Ti2CrWMn2 (P4mm)

This crystal was modelled from TiWMn (I4mm) by making a 1 + 1 superlattice of W and Cr (001) planes.

Method
Structure relaxed by r2SCAN in our DFT code. Relaxed separately: the hybrid HSE06 (our DFT code) and PBEsol (Quantum ESPRESSO).

Computing times, on virtual CPUs of a shared AMD EPYC server
Method | k-points | One run
r2SCAN (our DFT code) | 12×12×4 | 50 s on 1 CPU
r2SCAN (GPAW) | 12×12×4 | not given
PBEsol (Quantum ESPRESSO) | 12×12×4 | not given
SCAN (VASP) | 12×12×4 | not given
SCAN+rVV10 (VASP) | 12×12×4 | not given
HSE06 (our DFT code) | 10×10×3 | 83 s on 2 CPUs
RPA@r2SCAN (VASP) | n/a | not given
PBEsol+DMFT (w2dynamics) | 18×18×6 | not given
One run is the wall time to compute the 6-atom cell from scratch, at fixed geometry with those k-points, plus any analysis of its bands, orbitals and charges, which differs between methods. The RPA's time for a cell covers about twenty starts of its program, on the primitive cell and several k-meshes, which count as one run. DMFT's k-points and times are for primitive cells, which can have fewer atoms, and one run covers its bands and all the iterations of its loop.

The properties listed below are for a state with no moment on Cr or Mn. The formation energy's elemental references include antiferromagnetic fcc Mn. HSE06 tends to make a metal's bands too wide and its moments too large, so a GGA is often nearer to measurement. The density of states is a broadened average over interpolated bands, and can be 20% or more from the value at the Fermi level itself. A review of the runs doubts the formation energy from SCAN (VASP), as the reference from which the result counts may be unsound.

Structure
The crystal is tetragonal (P4mm). Its primitive cell in extended XYZ format, in Å:
6
Lattice="2.9432 0 0 0 2.9432 0 0 0 9.2103" pbc="T T T"
Ti 1.472 1.472 4.543
Ti 0 0 0.098
Mn 0 0 3.004
Mn 1.472 1.472 7.778
Cr 1.472 1.472 1.708
W 0 0 6.337

Properties
Property | r2SCAN | HSE06 | PBEsol
Formation energy (eV/atom) | 0.030 | 0.594 | −0.159
Volume per atom (Å³) | 13.30 | 13.20 | 13.01
Bulk modulus (GPa) | n/a | 230 | n/a
Density of states within 0.4 eV of E_F (states/eV per atom) | 0.55 | 0.43 | 0.59
Shear modulus (GPa) | n/a | 127 | n/a
Debye temperature from elasticity (K) | n/a | 519 | n/a

It has no band gap in r2SCAN, and the states at the Fermi level are mainly Mn d, Ti d and Cr d. It has none in HSE06 either. Dynamical mean-field theory (PBEsol+DMFT in w2dynamics; U = 4.5 eV and J = 0.7 eV on Cr d; U = 6 eV and J = 0.76 eV on Mn d; U = 3.7 eV and J = 0.57 eV on Ti d) describes the paramagnet at 600 K. Such results depend on U and J. The paramagnet is a Fermi liquid. It has a mass enhancement of 1.2 and no large unscreened d moment.

Stability
At 0 K, HSE06 finds no imaginary vibration at the zone centre. In r2SCAN it is unstable against its elements. The RPA's numerical error is about 5 meV per atom in a crystal with a clear gap and 15 in one without, or at times three times that, so it doesn't resolve smaller differences. Its formation energies count from magnetic elements whose own energies can be 0.1 to 0.2 eV per atom off. In RPA@r2SCAN (VASP), at the r2SCAN geometry, this crystal's formation energy from the elements is −0.122 eV/atom.